Relaxed structures: MoReS4

Biaxial strain was applied to a sheet of MoReS4 in its plane. Positive strain is tensile. Only the atoms relaxed in the strained cells.

A sheet of MoReS4, +1% biaxial strain in its plane, relaxed in LDA:
6
Lattice="5.467 0 0 0 3.0915 0 0 0 16.2758" pbc="T T F"
S 3.655 0 6.512
S 0.908 1.546 6.655
Re 1.957 0 8.137
Mo 4.448 1.546 8.137
S 0.908 1.546 9.619
S 3.655 0 9.762

A sheet of MoReS4, +2% biaxial strain in its plane, relaxed in LDA:
6
Lattice="5.5212 0 0 0 3.1221 0 0 0 16.2758" pbc="T T F"
S 3.691 0 6.534
S 0.919 1.561 6.669
Re 1.97 0 8.137
Mo 4.496 1.561 8.137
S 0.919 1.561 9.605
S 3.691 0 9.74
